Relaxed structures: Y6ZnGeN8

One point defect at a time was put into Y6ZnGeN8: N vacancy (next to 3 Y and 1 Zn); Zn-on-Y antisite (site 3 of 3). The perfect cell has 32 atoms. Its lattice was held, and the atoms relaxed.

Y6ZnGeN8 (P-42m), relaxed in r2SCAN+D3(BJ)-ATM:
{"group": "P-42m", "cell": {"a": 5.094, "c": 10.074}, "sites": [["Ge", "1a", 0, 0, 0], ["N", "4n", 0.2218, 0.2218, 0.1056], ["N", "4n", 0.2444, 0.2444, 0.6267], ["Y", "1b", 0.5, 0.5, 0.5], ["Y", "1d", 0.5, 0.5, 0], ["Y", "4m", 0, 0.5, 0.2482], ["Zn", "1c", 0, 0, 0.5]]}

A neutral N vacancy (next to 3 Y and 1 Zn) in Y6ZnGeN8 (P-42m), 32-atom cell, spin-polarized, relaxed in r2SCAN:
31
Lattice="-5.1065 -5.1065 0 -5.1065 5.1065 0 0 5.1065 -10.1006" pbc="T T T"
Y -7.655 2.558 -10.074
Y -2.543 2.564 -10.073
Ge -5.107 5.106 -10.083
N -6.198 1.109 -9.075
N -9.104 4.015 -9.075
N -3.989 3.972 -8.983
N -6.241 6.224 -8.983
Y -5.135 2.51 -7.657
Y -7.703 5.078 -7.657
Y -2.559 5.149 -7.571
Y -5.064 7.654 -7.571
N -3.872 1.235 -6.41
N -1.26 3.846 -6.359
N -3.935 6.278 -6.212
Zn -5.13 -0.023 -5.087
Y -7.699 2.514 -5.066
Y -2.564 2.543 -5.076
Zn -4.998 5.215 -4.847
N -3.85 -1.245 -3.833
N -6.351 1.256 -3.833
N -1.262 1.281 -3.741
N -3.825 3.844 -3.741
Y -5.096 -2.521 -2.499
Y -7.627 0.01 -2.499
Y -2.562 -0.001 -2.512
Y -5.107 2.544 -2.512
N -3.986 1.121 -1.051
N -9.048 1.165 -1.102
N -6.254 3.959 -1.105
N -6.229 -1.123 -1.048
Ge -5.101 5.112 -0.052

A neutral N vacancy (next to 3 Y and 1 Zn) in Y6ZnGeN8 (P-42m), 32-atom cell, spin-polarized, relaxed in PBEsol:
31
Lattice="-5.0763 -5.0763 0 -5.0763 5.0763 0 0 5.0763 -10.0301" pbc="T T T"
Y -7.611 2.542 -10.016
Y -2.535 2.541 -10.007
Ge -5.08 5.072 -10.016
N -6.175 1.117 -8.986
N -9.035 3.977 -8.986
N -3.962 3.937 -8.913
N -6.216 6.19 -8.913
Y -5.096 2.495 -7.593
Y -7.657 5.057 -7.593
Y -2.544 5.107 -7.521
Y -5.046 7.609 -7.521
N -3.853 1.223 -6.349
N -1.255 3.821 -6.303
N -3.895 6.258 -6.18
Zn -5.1 -0.024 -5.052
Y -7.648 2.505 -5.026
Y -2.551 2.525 -5.036
Zn -4.938 5.215 -4.795
N -3.83 -1.233 -3.812
N -6.309 1.247 -3.812
N -1.244 1.257 -3.737
N -3.819 3.832 -3.737
Y -5.065 -2.508 -2.489
Y -7.585 0.011 -2.489
Y -2.546 -0.002 -2.496
Y -5.079 2.53 -2.496
N -6.201 -1.125 -1.058
N -3.956 1.12 -1.056
N -8.998 1.155 -1.103
N -6.224 3.929 -1.097
Ge -5.073 5.08 -0.043

A neutral Zn-on-Y antisite (site 3 of 3) in Y6ZnGeN8 (P-42m), 32-atom cell, spin-polarized, relaxed in r2SCAN:
{"group": "I-4m2", "cell": {"a": 7.222, "c": 20.201}, "sites": [["Ge", "2a", 0, 0, 0], ["Ge", "2b", 0, 0, 0.5], ["N", "8i", 0, 0.2178, 0.5561], ["N", "8i", 0, 0.2244, 0.0529], ["N", "8i", 0, 0.246, 0.8137], ["N", "8i", 0, 0.2545, 0.3063], ["Y", "2d", 0, 0.5, 0.75], ["Y", "4f", 0, 0.5, 0.5034], ["Y", "16j", 0.2453, 0.2546, 0.1275], ["Zn", "2c", 0, 0.5, 0.25], ["Zn", "4e", 0, 0, 0.248]]}

A neutral Zn-on-Y antisite (site 3 of 3) in Y6ZnGeN8 (P-42m), 32-atom cell, spin-polarized, relaxed in PBEsol:
{"group": "I-4m2", "cell": {"a": 7.179, "c": 20.06}, "sites": [["Ge", "2a", 0, 0, 0], ["Ge", "2b", 0, 0, 0.5], ["N", "8i", 0, 0.2188, 0.5567], ["N", "8i", 0, 0.2258, 0.0534], ["N", "8i", 0, 0.2454, 0.8133], ["N", "8i", 0, 0.2537, 0.3057], ["Y", "2d", 0, 0.5, 0.75], ["Y", "4f", 0, 0.5, 0.5035], ["Y", "16j", 0.245, 0.2546, 0.3722], ["Zn", "2c", 0, 0.5, 0.25], ["Zn", "4e", 0, 0, 0.2487]]}

A neutral Zn-on-Y antisite (site 3 of 3) in Y6ZnGeN8 (P-42m), 32-atom cell, spin-polarized, relaxed in r2SCAN+D3(BJ)-ATM:
{"group": "I-4m2", "cell": {"a": 7.205, "c": 20.148}, "sites": [["Ge", "2a", 0, 0, 0], ["Ge", "2b", 0, 0, 0.5], ["N", "8i", 0, 0.2177, 0.5562], ["N", "8i", 0, 0.2245, 0.053], ["N", "8i", 0, 0.2457, 0.8136], ["N", "8i", 0, 0.2542, 0.306], ["Y", "2d", 0, 0.5, 0.75], ["Y", "4f", 0, 0.5, 0.5035], ["Y", "16j", 0.2452, 0.2548, 0.3724], ["Zn", "2c", 0, 0.5, 0.25], ["Zn", "4e", 0, 0, 0.2479]]}
